Relaxed structures: La2MnO4

Hydrostatic pressure was applied to La2MnO4. The atoms and the lattice relaxed at each pressure.

La2MnO4 (I4/mmm), spin-polarized, relaxed in HSE06:
{"group": "I4/mmm", "cell": {"a": 3.942, "c": 12.964}, "sites": [["La", "4e", 0, 0, 0.3487], ["Mn", "2a", 0, 0, 0], ["O", "4c", 0, 0.5, 0], ["O", "4d", 0, 0.5, 0.25]]}

La2MnO4 (I4/mmm), spin-polarized, relaxed in PBEsol:
{"group": "I4/mmm", "cell": {"a": 3.886, "c": 13.012}, "sites": [["La", "4e", 0, 0, 0.3491], ["Mn", "2a", 0, 0, 0], ["O", "4c", 0, 0.5, 0], ["O", "4d", 0, 0.5, 0.25]]}

La2MnO4 (I4/mmm), spin-polarized, relaxed in r2SCAN:
{"group": "I4/mmm", "cell": {"a": 3.935, "c": 13.076}, "sites": [["La", "4e", 0, 0, 0.3489], ["Mn", "2a", 0, 0, 0], ["O", "4c", 0, 0.5, 0], ["O", "4d", 0, 0.5, 0.25]]}

La2MnO4 (I4/mmm), spin-polarized, relaxed in HSE12:
{"group": "I4/mmm", "cell": {"a": 3.943, "c": 12.919}, "sites": [["La", "4e", 0, 0, 0.3489], ["Mn", "2a", 0, 0, 0], ["O", "4c", 0, 0.5, 0], ["O", "4d", 0, 0.5, 0.25]]}

La2MnO4 (I4/mmm), at 16 GPa, spin-polarized, relaxed in HSE06:
{"group": "I4/mmm", "cell": {"a": 3.845, "c": 12.387}, "sites": [["La", "4e", 0, 0, 0.3513], ["Mn", "2a", 0, 0, 0], ["O", "4c", 0, 0.5, 0], ["O", "4d", 0, 0.5, 0.25]]}

La2MnO4 (I4/mmm), at 16 GPa, spin-polarized, relaxed in PBEsol:
{"group": "I4/mmm", "cell": {"a": 3.79, "c": 12.444}, "sites": [["La", "4e", 0, 0, 0.3519], ["Mn", "2a", 0, 0, 0], ["O", "4c", 0, 0.5, 0], ["O", "4d", 0, 0.5, 0.25]]}

La2MnO4 (I4/mmm), at 16 GPa, spin-polarized, relaxed in r2SCAN:
{"group": "I4/mmm", "cell": {"a": 3.838, "c": 12.499}, "sites": [["La", "4e", 0, 0, 0.3515], ["Mn", "2a", 0, 0, 0], ["O", "4c", 0, 0.5, 0], ["O", "4d", 0, 0.5, 0.25]]}

La2MnO4 (I4/mmm), at 16 GPa, spin-polarized, relaxed in HSE12:
{"group": "I4/mmm", "cell": {"a": 3.848, "c": 12.359}, "sites": [["La", "4e", 0, 0, 0.3514], ["Mn", "2a", 0, 0, 0], ["O", "4c", 0, 0.5, 0], ["O", "4d", 0, 0.5, 0.25]]}
